Relaxed structures: CuGaO2

The amount of Sb in CuGaO2 was varied, by putting it in place of one Ga atom in cells of 28 and 16 atoms. In each cell the atoms and the lattice relaxed.

Sb substituting for Ga in CuGaO2 (R-3m), 14.3% Sb, relaxed in HSE06 (VASP):
{"group": "R-3", "cell": {"a": 8.111, "c": 17.232}, "sites": [["Cu", "3b", 0, 0, 0.5], ["Cu", "18f", 0.0508, 0.2546, 0.1679], ["Ga", "18f", 0.0404, 0.2299, 0.6673], ["O", "6c", 0, 0, 0.3905], ["O", "18f", 0.0438, 0.2366, 0.2753], ["O", "18f", 0.0542, 0.2669, 0.0605], ["Sb", "3a", 0, 0, 0]]}

Sb substituting for Ga in CuGaO2 (R-3m), 14.3% Sb, relaxed in PBEsol (VASP):
{"group": "R-3", "cell": {"a": 8.073, "c": 17.213}, "sites": [["Cu", "3a", 0, 0, 0], ["Cu", "18f", 0.0538, 0.7937, 0.668], ["Ga", "18f", 0.0404, 0.8102, 0.1675], ["O", "6c", 0, 0, 0.109], ["O", "18f", 0.0433, 0.8062, 0.7746], ["O", "18f", 0.0545, 0.7879, 0.5614], ["Sb", "3b", 0, 0, 0.5]]}

Sb substituting for Ga in CuGaO2 (R-3m), 14.3% Sb, relaxed in r2SCAN (VASP):
{"group": "R-3", "cell": {"a": 8.077, "c": 17.257}, "sites": [["Cu", "3a", 0, 0, 0], ["Cu", "18f", 0.0535, 0.7932, 0.6679], ["Ga", "18f", 0.0404, 0.8104, 0.1676], ["O", "6c", 0, 0, 0.1094], ["O", "18f", 0.0436, 0.8063, 0.7748], ["O", "18f", 0.0546, 0.7873, 0.5609], ["Sb", "3b", 0, 0, 0.5]]}

Sb substituting for Ga in CuGaO2 (R-3m), 25% Sb, relaxed in HSE06 (VASP):
{"group": "R-3m", "cell": {"a": 6.281, "c": 17.173}, "sites": [["Cu", "3a", 0, 0, 0], ["Cu", "9e", 0, 0.5, 0], ["Ga", "9d", 0, 0.5, 0.5], ["O", "6c", 0, 0, 0.1074], ["O", "18h", 0.0324, 0.5162, 0.8924], ["Sb", "3b", 0, 0, 0.5]]}

Sb substituting for Ga in CuGaO2 (R-3m), 25% Sb, relaxed in PBEsol (VASP):
{"group": "R-3m", "cell": {"a": 6.258, "c": 17.141}, "sites": [["Cu", "3b", 0, 0, 0.5], ["Cu", "9d", 0, 0.5, 0.5], ["Ga", "9e", 0, 0.5, 0], ["O", "6c", 0, 0, 0.3929], ["O", "18h", 0.0321, 0.516, 0.3933], ["Sb", "3a", 0, 0, 0]]}

Sb substituting for Ga in CuGaO2 (R-3m), 25% Sb, relaxed in r2SCAN (VASP):
{"group": "R-3m", "cell": {"a": 6.26, "c": 17.186}, "sites": [["Cu", "3a", 0, 0, 0], ["Cu", "9e", 0, 0.5, 0], ["Ga", "9d", 0, 0.5, 0.5], ["O", "6c", 0, 0, 0.1073], ["O", "18h", 0.0326, 0.5163, 0.8929], ["Sb", "3b", 0, 0, 0.5]]}
